Relaxed structures: NaHSeO4

In NaHSeO4, every Se atom was replaced by S or Te. Each began in the structure of NaHSeO4, and the atoms and the lattice relaxed within its symmetry.

NaHTeO4 (P21/c), held on the lattice of NaHSeO4, relaxed in r2SCAN (VASP):
{"group": "P2_1/c", "cell": {"a": 5.261, "b": 7.904, "c": 9.271, "beta": 111.7}, "sites": [["H", "4e", 0.1623, 0.5358, 0.3685], ["Na", "4e", 0.4813, 0.0063, 0.2938], ["O", "4e", 0.0908, 0.1474, 0.12], ["O", "4e", 0.2506, 0.0697, 0.4578], ["O", "4e", 0.258, 0.073, 0.8626], ["O", "4e", 0.283, 0.748, 0.7024], ["Te", "4e", 0.0652, 0.2352, 0.9334]]}

NaHTeO4 (P21/c), held on the lattice of NaHSeO4, relaxed in PBE (VASP):
{"group": "P2_1/c", "cell": {"a": 5.356, "b": 8.122, "c": 9.616, "beta": 111.66}, "sites": [["H", "4e", 0.1464, 0.5387, 0.3676], ["Na", "4e", 0.4863, 0.0064, 0.2959], ["O", "4e", 0.0971, 0.1468, 0.1194], ["O", "4e", 0.249, 0.0654, 0.8612], ["O", "4e", 0.2615, 0.0817, 0.4587], ["O", "4e", 0.2781, 0.7452, 0.6951], ["Te", "4e", 0.0694, 0.2291, 0.9353]]}
